Relaxed structures: Hf2NiCu3AlGa

Hydrostatic pressure was applied to Hf2NiCu3AlGa. The atoms and the lattice relaxed at each pressure.

Hf2NiCu3AlGa (P3m1), relaxed in vdW-DF3-opt2 (Quantum ESPRESSO):
{"group": "P3m1", "cell": {"a": 4.14, "c": 15.767}, "sites": [["Al", "1a", 0, 0, 0.6284], ["Al", "1a", 0, 0, 0.875], ["Cu", "1b", "1/3", "2/3", 0.3269], ["Cu", "1b", "1/3", "2/3", 0.8283], ["Cu", "1c", "2/3", "1/3", 0.0786], ["Cu", "1c", "2/3", "1/3", 0.4195], ["Cu", "1c", "2/3", "1/3", 0.5798], ["Cu", "1c", "2/3", "1/3", 0.9183], ["Ga", "1a", 0, 0, 0.1283], ["Ga", "1a", 0, 0, 0.3778], ["Hf", "1b", "1/3", "2/3", 0.4992], ["Hf", "1b", "1/3", "2/3", 0.9997], ["Hf", "1c", "2/3", "1/3", 0.2462], ["Hf", "1c", "2/3", "1/3", 0.7462], ["Ni", "1b", "1/3", "2/3", 0.1654], ["Ni", "1b", "1/3", "2/3", 0.6637]]}

Hf2NiCu3AlGa (P3m1), at 2.5 GPa, relaxed in r2SCAN (VASP):
{"group": "P3m1", "cell": {"a": 4.118, "c": 15.725}, "sites": [["Al", "1a", 0, 0, 0.6285], ["Al", "1a", 0, 0, 0.875], ["Cu", "1b", "1/3", "2/3", 0.3276], ["Cu", "1b", "1/3", "2/3", 0.8291], ["Cu", "1c", "2/3", "1/3", 0.0791], ["Cu", "1c", "2/3", "1/3", 0.4188], ["Cu", "1c", "2/3", "1/3", 0.5802], ["Cu", "1c", "2/3", "1/3", 0.9177], ["Ga", "1a", 0, 0, 0.1274], ["Ga", "1a", 0, 0, 0.378], ["Hf", "1b", "1/3", "2/3", 0.4994], ["Hf", "1b", "1/3", "2/3", 0.9997], ["Hf", "1c", "2/3", "1/3", 0.2461], ["Hf", "1c", "2/3", "1/3", 0.7462], ["Ni", "1b", "1/3", "2/3", 0.165], ["Ni", "1b", "1/3", "2/3", 0.6635]]}

Hf2NiCu3AlGa (P3m1), at 2.5 GPa, relaxed in PBEsol (GPAW):
{"group": "P3m1", "cell": {"a": 4.12, "c": 15.669}, "sites": [["Al", "1a", 0, 0, 0.6285], ["Al", "1a", 0, 0, 0.875], ["Cu", "1b", "1/3", "2/3", 0.3273], ["Cu", "1b", "1/3", "2/3", 0.8285], ["Cu", "1c", "2/3", "1/3", 0.0788], ["Cu", "1c", "2/3", "1/3", 0.4191], ["Cu", "1c", "2/3", "1/3", 0.5798], ["Cu", "1c", "2/3", "1/3", 0.9179], ["Ga", "1a", 0, 0, 0.1282], ["Ga", "1a", 0, 0, 0.3773], ["Hf", "1b", "1/3", "2/3", 0.4994], ["Hf", "1b", "1/3", "2/3", 0.9996], ["Hf", "1c", "2/3", "1/3", 0.2462], ["Hf", "1c", "2/3", "1/3", 0.7462], ["Ni", "1b", "1/3", "2/3", 0.1652], ["Ni", "1b", "1/3", "2/3", 0.6639]]}

Hf2NiCu3AlGa (P3m1), at 2.5 GPa, relaxed in vdW-DF3-opt2 (Quantum ESPRESSO):
{"group": "P3m1", "cell": {"a": 4.118, "c": 15.681}, "sites": [["Al", "1a", 0, 0, 0.6283], ["Al", "1a", 0, 0, 0.875], ["Cu", "1b", "1/3", "2/3", 0.327], ["Cu", "1b", "1/3", "2/3", 0.8284], ["Cu", "1c", "2/3", "1/3", 0.0787], ["Cu", "1c", "2/3", "1/3", 0.4195], ["Cu", "1c", "2/3", "1/3", 0.5798], ["Cu", "1c", "2/3", "1/3", 0.9182], ["Ga", "1a", 0, 0, 0.128], ["Ga", "1a", 0, 0, 0.3775], ["Hf", "1b", "1/3", "2/3", 0.4992], ["Hf", "1b", "1/3", "2/3", 0.9997], ["Hf", "1c", "2/3", "1/3", 0.2463], ["Hf", "1c", "2/3", "1/3", 0.7464], ["Ni", "1b", "1/3", "2/3", 0.1654], ["Ni", "1b", "1/3", "2/3", 0.6639]]}

Hf2NiCu3AlGa (P3m1), at 5 GPa, relaxed in r2SCAN (VASP):
{"group": "P3m1", "cell": {"a": 4.098, "c": 15.644}, "sites": [["Al", "1a", 0, 0, 0.6284], ["Al", "1a", 0, 0, 0.8749], ["Cu", "1b", "1/3", "2/3", 0.3277], ["Cu", "1b", "1/3", "2/3", 0.829], ["Cu", "1c", "2/3", "1/3", 0.0791], ["Cu", "1c", "2/3", "1/3", 0.4188], ["Cu", "1c", "2/3", "1/3", 0.5801], ["Cu", "1c", "2/3", "1/3", 0.9177], ["Ga", "1a", 0, 0, 0.1274], ["Ga", "1a", 0, 0, 0.3779], ["Hf", "1b", "1/3", "2/3", 0.4994], ["Hf", "1b", "1/3", "2/3", 0.9997], ["Hf", "1c", "2/3", "1/3", 0.2462], ["Hf", "1c", "2/3", "1/3", 0.7463], ["Ni", "1b", "1/3", "2/3", 0.1651], ["Ni", "1b", "1/3", "2/3", 0.6636]]}

Hf2NiCu3AlGa (P3m1), at 5 GPa, relaxed in PBEsol (GPAW):
{"group": "P3m1", "cell": {"a": 4.1, "c": 15.59}, "sites": [["Al", "1a", 0, 0, 0.6284], ["Al", "1a", 0, 0, 0.875], ["Cu", "1b", "1/3", "2/3", 0.3274], ["Cu", "1b", "1/3", "2/3", 0.8286], ["Cu", "1c", "2/3", "1/3", 0.0788], ["Cu", "1c", "2/3", "1/3", 0.4191], ["Cu", "1c", "2/3", "1/3", 0.5798], ["Cu", "1c", "2/3", "1/3", 0.9179], ["Ga", "1a", 0, 0, 0.128], ["Ga", "1a", 0, 0, 0.3772], ["Hf", "1b", "1/3", "2/3", 0.4994], ["Hf", "1b", "1/3", "2/3", 0.9996], ["Hf", "1c", "2/3", "1/3", 0.2463], ["Hf", "1c", "2/3", "1/3", 0.7464], ["Ni", "1b", "1/3", "2/3", 0.1653], ["Ni", "1b", "1/3", "2/3", 0.664]]}

Hf2NiCu3AlGa (P3m1), at 5 GPa, relaxed in vdW-DF3-opt2 (Quantum ESPRESSO):
{"group": "P3m1", "cell": {"a": 4.098, "c": 15.601}, "sites": [["Al", "1a", 0, 0, 0.6282], ["Al", "1a", 0, 0, 0.875], ["Cu", "1b", "1/3", "2/3", 0.3271], ["Cu", "1b", "1/3", "2/3", 0.8285], ["Cu", "1c", "2/3", "1/3", 0.0787], ["Cu", "1c", "2/3", "1/3", 0.4194], ["Cu", "1c", "2/3", "1/3", 0.5798], ["Cu", "1c", "2/3", "1/3", 0.9182], ["Ga", "1a", 0, 0, 0.1278], ["Ga", "1a", 0, 0, 0.3773], ["Hf", "1b", "1/3", "2/3", 0.4991], ["Hf", "1b", "1/3", "2/3", 0.9997], ["Hf", "1c", "2/3", "1/3", 0.2464], ["Hf", "1c", "2/3", "1/3", 0.7465], ["Ni", "1b", "1/3", "2/3", 0.1656], ["Ni", "1b", "1/3", "2/3", 0.664]]}

Hf2NiCu3AlGa (P3m1), at 7.5 GPa, relaxed in r2SCAN (VASP):
{"group": "P3m1", "cell": {"a": 4.079, "c": 15.569}, "sites": [["Al", "1a", 0, 0, 0.6283], ["Al", "1a", 0, 0, 0.8749], ["Cu", "1b", "1/3", "2/3", 0.3278], ["Cu", "1b", "1/3", "2/3", 0.829], ["Cu", "1c", "2/3", "1/3", 0.0791], ["Cu", "1c", "2/3", "1/3", 0.4188], ["Cu", "1c", "2/3", "1/3", 0.5801], ["Cu", "1c", "2/3", "1/3", 0.9176], ["Ga", "1a", 0, 0, 0.1272], ["Ga", "1a", 0, 0, 0.3779], ["Hf", "1b", "1/3", "2/3", 0.4994], ["Hf", "1b", "1/3", "2/3", 0.9996], ["Hf", "1c", "2/3", "1/3", 0.2463], ["Hf", "1c", "2/3", "1/3", 0.7463], ["Ni", "1b", "1/3", "2/3", 0.1652], ["Ni", "1b", "1/3", "2/3", 0.6638]]}

Hf2NiCu3AlGa (P3m1), at 7.5 GPa, relaxed in PBEsol (GPAW):
{"group": "P3m1", "cell": {"a": 4.081, "c": 15.517}, "sites": [["Al", "1a", 0, 0, 0.6283], ["Al", "1a", 0, 0, 0.875], ["Cu", "1b", "1/3", "2/3", 0.3274], ["Cu", "1b", "1/3", "2/3", 0.8286], ["Cu", "1c", "2/3", "1/3", 0.0787], ["Cu", "1c", "2/3", "1/3", 0.4191], ["Cu", "1c", "2/3", "1/3", 0.5798], ["Cu", "1c", "2/3", "1/3", 0.9179], ["Ga", "1a", 0, 0, 0.1279], ["Ga", "1a", 0, 0, 0.3771], ["Hf", "1b", "1/3", "2/3", 0.4994], ["Hf", "1b", "1/3", "2/3", 0.9996], ["Hf", "1c", "2/3", "1/3", 0.2464], ["Hf", "1c", "2/3", "1/3", 0.7464], ["Ni", "1b", "1/3", "2/3", 0.1654], ["Ni", "1b", "1/3", "2/3", 0.6642]]}

Hf2NiCu3AlGa (P3m1), at 7.5 GPa, relaxed in vdW-DF3-opt2 (Quantum ESPRESSO):
{"group": "P3m1", "cell": {"a": 4.079, "c": 15.528}, "sites": [["Al", "1a", 0, 0, 0.6281], ["Al", "1a", 0, 0, 0.875], ["Cu", "1b", "1/3", "2/3", 0.3271], ["Cu", "1b", "1/3", "2/3", 0.8286], ["Cu", "1c", "2/3", "1/3", 0.0787], ["Cu", "1c", "2/3", "1/3", 0.4194], ["Cu", "1c", "2/3", "1/3", 0.5798], ["Cu", "1c", "2/3", "1/3", 0.9182], ["Ga", "1a", 0, 0, 0.1276], ["Ga", "1a", 0, 0, 0.3771], ["Hf", "1b", "1/3", "2/3", 0.4991], ["Hf", "1b", "1/3", "2/3", 0.9997], ["Hf", "1c", "2/3", "1/3", 0.2465], ["Hf", "1c", "2/3", "1/3", 0.7466], ["Ni", "1b", "1/3", "2/3", 0.1656], ["Ni", "1b", "1/3", "2/3", 0.6642]]}
